Relaxed structures: CsTlF3

Biaxial strain was applied to CsTlF3 in the (110) plane. Positive strain is tensile. Indices refer to the conventional cell of the ordered crystal (Fm-3m). The atoms and the rest of the lattice relaxed, so that the only stress is the imposed one.

CsTlF3 (Fm-3m), unstable to distortion according to a learned potential, relaxed in PBEsol (SIESTA):
{"group": "Fm-3m", "cell": {"a": 9.462}, "sites": [["Cs", "8c", 0.25, 0.25, 0.25], ["F", "24e", 0, 0, 0.2314], ["Tl", "4a", 0, 0, 0], ["Tl", "4b", 0, 0, 0.5]]}

CsTlF3 (Fm-3m), -1.6% biaxial strain in the (110) plane, relaxed in PBE (GPAW):
{"group": "Immm", "cell": {"a": 6.774, "b": 7.006, "c": 9.579}, "sites": [["Cs", "4j", 0, 0.5, 0.253], ["F", "4i", 0, 0, 0.2284], ["F", "8n", 0.2303, 0.2227, 0], ["Tl", "2a", 0, 0, 0], ["Tl", "2c", 0, 0, 0.5]]}

CsTlF3 (Fm-3m), -1.6% biaxial strain in the (110) plane, relaxed in PBEsol (SIESTA):
{"group": "Immm", "cell": {"a": 6.584, "b": 6.828, "c": 9.312}, "sites": [["Cs", "4j", 0, 0.5, 0.2581], ["F", "4i", 0, 0, 0.2329], ["F", "8n", 0.2393, 0.2235, 0], ["Tl", "2a", 0, 0, 0], ["Tl", "2c", 0, 0, 0.5]]}

CsTlF3 (Fm-3m), -0.8% biaxial strain in the (110) plane, relaxed in PBE (GPAW):
{"group": "Immm", "cell": {"a": 6.829, "b": 6.945, "c": 9.657}, "sites": [["Cs", "4j", 0, 0.5, 0.2516], ["F", "4i", 0, 0, 0.2274], ["F", "8n", 0.2283, 0.2245, 0], ["Tl", "2a", 0, 0, 0], ["Tl", "2c", 0, 0, 0.5]]}

CsTlF3 (Fm-3m), -0.8% biaxial strain in the (110) plane, relaxed in PBEsol (SIESTA):
{"group": "Immm", "cell": {"a": 6.638, "b": 6.755, "c": 9.387}, "sites": [["Cs", "4j", 0, 0.5, 0.2538], ["F", "4i", 0, 0, 0.2322], ["F", "8n", 0.2351, 0.2276, 0], ["Tl", "2a", 0, 0, 0], ["Tl", "2c", 0, 0, 0.5]]}

CsTlF3 (Fm-3m), +0.8% biaxial strain in the (110) plane, relaxed in PBE (GPAW):
{"group": "Immm", "cell": {"a": 6.825, "b": 6.939, "c": 9.813}, "sites": [["Cs", "4j", 0, 0.5, 0.2523], ["F", "4i", 0, 0, 0.2253], ["F", "8n", 0.2286, 0.2241, 0], ["Tl", "2a", 0, 0, 0], ["Tl", "2c", 0, 0, 0.5]]}

CsTlF3 (Fm-3m), +0.8% biaxial strain in the (110) plane, relaxed in PBEsol (SIESTA):
{"group": "Immm", "cell": {"a": 6.62, "b": 6.745, "c": 9.539}, "sites": [["Cs", "4j", 0, 0.5, 0.2572], ["F", "4i", 0, 0, 0.2304], ["F", "8n", 0.2372, 0.2256, 0], ["Tl", "2a", 0, 0, 0], ["Tl", "2c", 0, 0, 0.5]]}

CsTlF3 (Fm-3m), +1.6% biaxial strain in the (110) plane, relaxed in PBE (GPAW):
{"group": "Immm", "cell": {"a": 6.768, "b": 6.994, "c": 9.891}, "sites": [["Cs", "4j", 0, 0.5, 0.2552], ["F", "4i", 0, 0, 0.2242], ["F", "8n", 0.2309, 0.2219, 0], ["Tl", "2a", 0, 0, 0], ["Tl", "2c", 0, 0, 0.5]]}

CsTlF3 (Fm-3m), +1.6% biaxial strain in the (110) plane, relaxed in PBEsol (SIESTA):
{"group": "Immm", "cell": {"a": 6.557, "b": 6.799, "c": 9.615}, "sites": [["Cs", "4j", 0, 0.5, 0.2651], ["F", "4i", 0, 0, 0.2294], ["F", "8n", 0.2435, 0.2197, 0], ["Tl", "2a", 0, 0, 0], ["Tl", "2c", 0, 0, 0.5]]}

CsTlF3 (Fm-3m), +1.6% biaxial strain in the (110) plane, other dimensions held, relaxed in PBE (GPAW):
{"group": "Immm", "cell": {"a": 6.884, "b": 6.994, "c": 9.891}, "sites": [["Cs", "4j", 0, 0.5, 0.2533], ["F", "4i", 0, 0, 0.2241], ["F", "8n", 0.2277, 0.2227, 0], ["Tl", "2a", 0, 0, 0], ["Tl", "2c", 0, 0, 0.5]]}

CsTlF3 (Fm-3m), +1.6% biaxial strain in the (110) plane, other dimensions held, relaxed in PBEsol (SIESTA):
{"group": "Immm", "cell": {"a": 6.691, "b": 6.799, "c": 9.615}, "sites": [["Cs", "4j", 0, 0.5, 0.2649], ["F", "4i", 0, 0, 0.2292], ["F", "8n", 0.2401, 0.2203, 0], ["Tl", "2a", 0, 0, 0], ["Tl", "2c", 0, 0, 0.5]]}
